Relaxed structures: LiAgSn2

Hydrostatic pressure was applied to LiAgSn2. The atoms and the lattice relaxed at each pressure.

LiAgSn2 (P-3m1), at 0.5 GPa, relaxed in PBE (VASP):
{"group": "P-3m1", "cell": {"a": 4.426, "c": 5.408}, "sites": [["Ag", "1b", 0, 0, 0.5], ["Li", "1a", 0, 0, 0], ["Sn", "2d", "1/3", "2/3", 0.2741]]}

LiAgSn2 (P-3m1), at 1 GPa, relaxed in PBE (VASP):
{"group": "P-3m1", "cell": {"a": 4.408, "c": 5.37}, "sites": [["Ag", "1b", 0, 0, 0.5], ["Li", "1a", 0, 0, 0], ["Sn", "2d", "1/3", "2/3", 0.2702]]}

LiAgSn2 (P-3m1), at 2 GPa, relaxed in PBE (VASP):
{"group": "P-3m1", "cell": {"a": 4.376, "c": 5.308}, "sites": [["Ag", "1b", 0, 0, 0.5], ["Li", "1a", 0, 0, 0], ["Sn", "2d", "1/3", "2/3", 0.2643]]}
